Orthorhombic Ta3SbSe10 from first principles

Ta3SbSe10 was modelled from Ta3NbO10 (Pm; itself made from Ta2O5 by substitution) by replacing Nb by Sb, then replacing O by Se.

How was it computed?
PBEsol: plane-wave DFT (VASP), gave the structure
SevenNet-l3i5: machine-learned potential, relaxed for itself
r2SCAN: meta-GGA DFT (VASP), at the PBEsol geometry

Computing times, on virtual CPUs of a shared server
Method | k-points | One run
PBEsol (VASP) | 7×7×2 | 4.5 min on 4 CPUs
r2SCAN (VASP) | 7×7×2 | 5 min on 12 CPUs
SevenNet-l3i5 | n/a | under 1 s on 1 CPU
One run is the wall time to compute the 14-atom cell from scratch, at fixed geometry with those k-points, plus any analysis of its bands, orbitals and charges, which differs between methods.

An atom moved by 1.1 Å as the cell relaxed, so its bonds may not be those that it was built with. A machine-learned potential finds that this structure, once disturbed, distorts and gains at least 73 meV per atom. The density of states is a broadened average over interpolated bands, and can be 20% or more from the value at the Fermi level itself.

Where are the atoms?
data_Ta3SbSe10
_symmetry_space_group_name_H-M 'Pmm2'
_symmetry_Int_Tables_number 25
_cell_length_a 4.905
_cell_length_b 5.143
_cell_length_c 16.504
_cell_angle_alpha 90
_cell_angle_beta 90
_cell_angle_gamma 90
loop_
_atom_site_label
_atom_site_fract_x
_atom_site_fract_y
_atom_site_fract_z
Se1 0 0.5 0.8165
Se2 0 0 0.6762
Se3 0 0 0.3277
Se4 0 0.5 0.2051
Se5 0.5 0 0.0823
Se6 0.5 0.5 0.3839
Se7 0.5 0.5 0.6661
Se8 0 0.5 0.5097
Se9 0 0 0.9857
Se10 0.5 0 0.8348
Sb1 0 0 0.163
Ta1 0 0 0.8398
Ta2 0 0.5 0.6551
Ta3 0 0.5 0.3541

What does the calculation predict?
Formation energy (eV/atom): PBEsol gives −0.230, SevenNet-l3i5 gives −0.297
Volume per atom (Å³): PBEsol gives 29.74, SevenNet-l3i5 gives 31.41
Density of states within 0.4 eV of E_F (states/eV per atom): PBEsol gives 0.48, r2SCAN gives 0.43

It has no band gap in PBEsol, and the states at the Fermi level are mainly Se p and Ta d.

What is known of its stability?
At 0 K, SevenNet-l3i5 finds it unstable, with imaginary vibration at the zone centre (down to 137i cm⁻¹).